Monoclinic Ge2Sn2SeTe3 from first principles

This crystal was modelled from Pb2Sn2SeTe3 (C2/m; itself made from Pb2SSe by substitution) by replacing Pb by Ge.

Structure relaxed by r2SCAN in the program VASP. Also run on that structure: the hybrid HSE06 (VASP). Relaxed separately: PBEsol (VASP) and the machine-learned potential MACE-MPA-0.

Computing times, on virtual CPUs of a shared AMD EPYC server
Method | k-points | One run
r2SCAN (VASP) | 8×8×5 | 3.4 min on 12 CPUs
PBEsol (VASP) | 8×8×5 | 2.9 min on 4 CPUs
SCAN (VASP) | 8×8×5 | 8 min on 2 CPUs
B1WC (VASP) | 5×5×3 | 26 min on 16 CPUs
HSE06 (VASP) | 5×5×3 | 57 min on 16 CPUs
MACE-MPA-0 | n/a | under 1 s on 1 CPU
One run is the wall time to compute the 8-atom cell from scratch, at fixed geometry with those k-points, plus any analysis of its bands, orbitals and charges, which differs between methods.

A machine-learned potential finds that this structure, once disturbed, distorts and gains at least 15 meV per atom. Spin-orbit coupling is left out of the properties listed below, though the crystal holds Te.

data_Ge2Sn2SeTe3
_symmetry_space_group_name_H-M 'C2/m'
_symmetry_Int_Tables_number 12
_cell_length_a 14.282
_cell_length_b 4.294
_cell_length_c 7.521
_cell_angle_alpha 90
_cell_angle_beta 99.88
_cell_angle_gamma 90
loop_
_atom_site_label
_atom_site_fract_x
_atom_site_fract_y
_atom_site_fract_z
Se1 0 0 0.5
Sn1 0.6164 0 0.3821
Te1 0.2491 0 0.2309
Te2 0 0.5 0
Ge1 0.8723 0 0.1186

Sn has 2 Se at 2.94 and 4 Te at 3.06 to 3.20 Å; Ge has 1 Se at 3.12 and 5 Te at 2.89 to 3.05 Å.

At 0 K, MACE-MPA-0 finds it unstable, with imaginary vibration at the zone centre (down to 61i cm⁻¹).

Band gap (eV): r2SCAN gives 0.27, HSE06 gives 0.41, PBEsol gives 0.00
Formation energy (eV/atom): r2SCAN gives −0.150, PBEsol gives −0.210, MACE-MPA-0 gives −0.221
Volume per atom (Å³): r2SCAN gives 28.40, PBEsol gives 27.27, MACE-MPA-0 gives 28.64
Bulk modulus (GPa): MACE-MPA-0 gives 41

The r2SCAN gap is so narrow that the bands may be crossed or inverted.